Orthorhombic Mg2TeO5 from first principles

Mg2TeO5 was derived from Mg2WO5 (Cmcm) by replacing W by Te.

Method
We optimised the atoms and lattice with plane-wave r2SCAN in VASP, keeping the symmetry. We then ran the hybrid HSE06 (VASP) on the result. For comparison we relaxed it with PBEsol (GPAW).

Computing times, on virtual CPUs of a shared Intel Xeon server
Method | k-points | One run
r2SCAN (VASP) | 7×7×3 | not given
PBEsol (GPAW) | 7×7×3 | 3.4 min on 6 CPUs
SCAN (GPAW) | 7×7×3 | 10 min on 8 CPUs
mTASK (VASP) | 7×7×3 | not given
HSE06 (VASP) | 4×4×2 | not given
RS-DDH (VASP) | 4×4×2 | not given
HSE06+BSE (VASP) | 7×7×3 | not given
One run is the wall time to compute the 16-atom cell from scratch, at fixed geometry with those k-points, plus any analysis of its bands, orbitals and charges, which differs between methods. One run of RS-DDH (VASP) leaves out the run for its permittivity. The time of a method with +BSE in its name includes its semilocal bands and screening, but not the run whose gap it borrows.

Spin-orbit coupling is left out of the properties listed below, though the crystal holds Te. Optical values are for the mean permittivity over polarisations, from direct transitions, broadened by 0.1 eV or more, and lack excitons, local fields and phonons. They have a k-mesh of their own (12×12×6), which can leave them a few per cent off. For HSE06 they come from the transitions of r2SCAN, all moved by the difference between the direct gaps, which can jump by a few tenths of an eV where that gap changes its k-point or its bands. The onset of absorption is not the band gap. In tests on known crystals, it was typically 23% too low in PBEsol and 8% too low in r2SCAN, but 9% too high with the hybrid HSE06.

Structure
The crystal is orthorhombic (Cmcm). Its primitive cell in fractional coordinates:
a, b, c = 5.427, 5.427, 9.877 Å; α, β, γ = 90°, 90°, 138.26°
O 0.7251 0.2749 0.25
O 0.2749 0.7251 0.75
O 0.9486 0.0514 0.6165
O 0.0514 0.9486 0.3835
O 0.0514 0.9486 0.1165
O 0.9486 0.0514 0.8835
O 0.6958 0.3042 0.6009
O 0.3042 0.6958 0.3991
O 0.3042 0.6958 0.1009
O 0.6958 0.3042 0.8991
Mg 0.8619 0.1381 0.0672
Mg 0.1381 0.8619 0.9328
Mg 0.1381 0.8619 0.5672
Mg 0.8619 0.1381 0.4328
Te 0.1804 0.8196 0.25
Te 0.8196 0.1804 0.75

Properties
Property | Method and value
Band gap (eV) | r2SCAN gives 3.02, HSE06 gives 4.15, PBEsol gives 2.32
Formation energy (eV/atom) | r2SCAN gives −2.155, PBEsol gives −1.993
Volume per atom (Å³) | r2SCAN gives 12.11, PBEsol gives 12.24
Onset of strong absorption (10 per μm), in eV | r2SCAN gives 4.54, HSE06 gives 5.49, PBEsol gives 3.82

In r2SCAN the gap is direct; the valence edge is mainly O p; the conduction edge is mainly O p, Te s and O s. The hybrid RS-DDH in the program VASP disagrees on the band gap, giving 5.33 eV. Excitons were added by the Bethe-Salpeter equation (HSE06+BSE, in VASP), on r2SCAN bands moved rigidly to the gap of HSE06. In tests, such excitons' binding energies lay 10 to 90% above those of published calculations. The ions are held still. In a polar crystal their screening weakens the real binding, at times severalfold if it is well under 1 eV. The equation's k-mesh and limited bands can put its refractive index 5% off, or 10% near the absorption edge. HSE06's gap is often 1 to 3 eV too narrow in a wide-gap crystal, and about 1 eV in a thin film, which puts the excitons too low by as much, and an index up to 15% too high. In HSE06+BSE, the lowest direct exciton's binding energy is 1.02 eV and the mean refractive index at 589 nm is 1.83. The binding energy counts from the smallest direct gap, and that exciton is dark or weak.

Stability
At 0 K, the machine-learned potential PET-OMat-S finds no imaginary vibration in a supercell of 64 atoms.